Relaxed structures: Hf2WMo2C5

Biaxial strain was applied to Hf2WMo2C5 in the (0001) plane. Positive strain is tensile. Indices refer to the conventional cell of the ordered crystal (R-3m). The atoms and the rest of the lattice relaxed, so that the only stress is the imposed one.

Hf2WMo2C5 (R-3m), -1% biaxial strain in the (0001) plane, relaxed in PBEsol (VASP):
{"group": "R-3m", "cell": {"a": 3.12, "c": 38.461}, "sites": [["C", "3a", 0, 0, 0], ["C", "6c", 0, 0, 0.1977], ["C", "6c", 0, 0, 0.4044], ["Hf", "6c", 0, 0, 0.2981], ["Mo", "6c", 0, 0, 0.1027], ["W", "3b", 0, 0, 0.5]]}

Hf2WMo2C5 (R-3m), -2% biaxial strain in the (0001) plane, relaxed in PBEsol (VASP):
{"group": "R-3m", "cell": {"a": 3.089, "c": 38.877}, "sites": [["C", "3a", 0, 0, 0], ["C", "6c", 0, 0, 0.1979], ["C", "6c", 0, 0, 0.4041], ["Hf", "6c", 0, 0, 0.2983], ["Mo", "6c", 0, 0, 0.1021], ["W", "3b", 0, 0, 0.5]]}

Hf2WMo2C5 (R-3m), -3% biaxial strain in the (0001) plane, relaxed in PBEsol (VASP):
{"group": "R-3m", "cell": {"a": 3.057, "c": 39.348}, "sites": [["C", "3a", 0, 0, 0], ["C", "6c", 0, 0, 0.1983], ["C", "6c", 0, 0, 0.4037], ["Hf", "6c", 0, 0, 0.2985], ["Mo", "6c", 0, 0, 0.1014], ["W", "3b", 0, 0, 0.5]]}

Hf2WMo2C5 (R-3m), -3% biaxial strain in the (0001) plane, other dimensions held, relaxed in PBEsol (VASP):
{"group": "R-3m", "cell": {"a": 3.057, "c": 38.13}, "sites": [["C", "3a", 0, 0, 0], ["C", "6c", 0, 0, 0.198], ["C", "6c", 0, 0, 0.4041], ["Hf", "6c", 0, 0, 0.2983], ["Mo", "6c", 0, 0, 0.1023], ["W", "3b", 0, 0, 0.5]]}
